LiMg6CrO8 (P4/mmm)

The starting structure is Materials Project mp-1031034.

Method
VASP relaxed the atoms and the lattice in PBE+U, with PBE PAW potentials (Li_sv, O, Mg, Cr_pv), a 520 eV cutoff, Gaussian smearing of 0.05 eV, U = 3.7 eV on Cr d and 6×6×3 k-points along the computed cell's own vectors. r2SCAN was run once at that geometry, with no U, from the same starting spins. Its potential for Cr has the 3p shell in the core. The spins are collinear and spin–orbit coupling is left out, so no moment has an orbital part. An atom's moment is the part within a sphere round it, so the atoms' moments needn't add up to the cell's. In a test, such moments on V to Ni lay typically 0.2 to 0.4 μB from measured ordered moments.

Computing times, on virtual CPUs of a shared server
Method | k-points | Work | Runs | Total CPU time
PBE+U (VASP) | 6×6×3 | 1 cell of 16 atoms, relaxed | 2 | 5.2 min
r2SCAN (VASP) | 6×6×3 | 1 cell of 16 atoms, fixed geometry | 1 | 7 min
A total includes any relaxation, mostly from another method's geometry, and further runs for band edges, spin states, other properties or references, whose cells and meshes can differ.

The PBE+U formation energy is against the pure elements, each relaxed by the same method but with no U on Cr. It includes the fitted corrections of Wang et al. (2021) that the Materials Project uses: −0.687 eV for each O and −1.999 eV for each Cr. In a test on known compounds, such values lay typically 0.05 eV per atom from measured enthalpies, and over 0.18 in one case of ten. It doesn't show whether the crystal is stable against other compounds.

Structure
The crystal is tetragonal (P4/mmm). Its 16-atom cell in extended XYZ format, in Å:
16
Lattice="4.1932 0 0 0 4.1932 0 0 0 8.5414" pbc="T T T"
Li 0 0 0
O 0 0 2.196
O 0 0 6.346
O 2.097 2.097 2.044
O 2.097 2.097 6.498
O 0 2.097 0
O 0 2.097 4.271
O 2.097 0 0
O 2.097 0 4.271
Mg 0 0 4.271
Mg 2.097 2.097 4.271
Mg 0 2.097 2.106
Mg 0 2.097 6.435
Mg 2.097 0 2.106
Mg 2.097 0 6.435
Cr 2.097 2.097 0

Spin moments in μB, in the same order of atoms:
PBE+U: 0.00 0.00 0.00 0.00 0.00 0.00 0.00 0.00 0.00 0.00 0.00 0.00 0.00 0.00 0.00 2.90
r2SCAN: 0.00 0.00 0.00 0.01 0.01 0.02 0.00 0.02 0.00 0.00 0.00 0.00 0.00 0.00 0.00 2.84

Results
Property | Method and value
Net spin moment of the 16-atom cell | PBE+U gives 3.00 μB, r2SCAN gives 3.00 μB
Formation energy | PBE+U gives −2.873 eV/atom
Volume | PBE+U gives 9.39 Å³ per atom

In PBE+U the state given has parallel spins, and a gap at the computed k-points. Its spins started with sizes of 4 μB on Cr. The crystal was relaxed from a start with parallel spins. No other order was tried, so the true one is left open. The relaxation kept the symmetry of the atoms and their starting spins. Any distortions of under 0.02 Å were then averaged out.